Triclinic Mg2ZnCd3Se6 from first principles

Mg2ZnCd3Se6 was derived from MgZn2S3 (Cmc21) by replacing S by Se, then replacing 75% of the Zn by Cd in an ordered pattern.

Method
PBEsol: plane-wave DFT (our DFT code), gave the structure
HSE06: hybrid DFT (VASP), at the PBEsol geometry
PET-OMat-S: machine-learned potential, relaxed for itself

Computing times, on virtual CPUs of a shared AMD EPYC server
Method | k-points | One run
PBEsol (our DFT code) | 5×5×4 | 2.8 min on 1 CPU
r2SCAN (our DFT code) | 5×5×4 | 82 s on 2 CPUs
HSE06 (VASP) | 3×3×2 | not given
PET-OMat-S | n/a | under 1 s on 1 CPU
One run is the wall time to compute the 12-atom cell from scratch, at fixed geometry with those k-points, plus any analysis of its bands, orbitals and charges, which differs between methods.

Structure
The crystal is triclinic, P1 (No. 1), with a = 6.877 Å, b = 7.296 Å, c = 7.297 Å, α = 60.0°, β = 90.0°, γ = 90.0°. Its sites are Mg (0.000, 0.000, 0.835), (0.498, 0.994, 0.171); Se (0.626, 0.000, 0.840), (0.123, 0.980, 0.179), (0.115, 0.672, 0.815), (0.617, 0.327, 0.167), (0.115, 0.345, 0.506), (0.645, 0.674, 0.494); Cd (0.498, 0.669, 0.827), (0.001, 0.331, 0.166), (0.498, 0.339, 0.502); Zn (0.001, 0.668, 0.498).

Stability
At 0 K, PBEsol finds no imaginary vibration at the zone centre.

Properties
Property | Method and value
Band gap (eV) | PBEsol gives 1.29, HSE06 gives 2.42
Formation energy (eV/atom) | PBEsol gives −0.795, PET-OMat-S gives −0.843
Volume per atom (Å³) | PBEsol gives 26.43, PET-OMat-S gives 27.77
Bulk modulus (GPa) | PBEsol gives 52, PET-OMat-S gives 45
Harmonic-mean electron mass (m_e) | PBEsol gives 0.119
Harmonic-mean hole mass (m_e) | PBEsol gives 0.34

In PBEsol the gap is direct; the valence edge is mainly Se p; the conduction edge is mainly Cd s and Se s.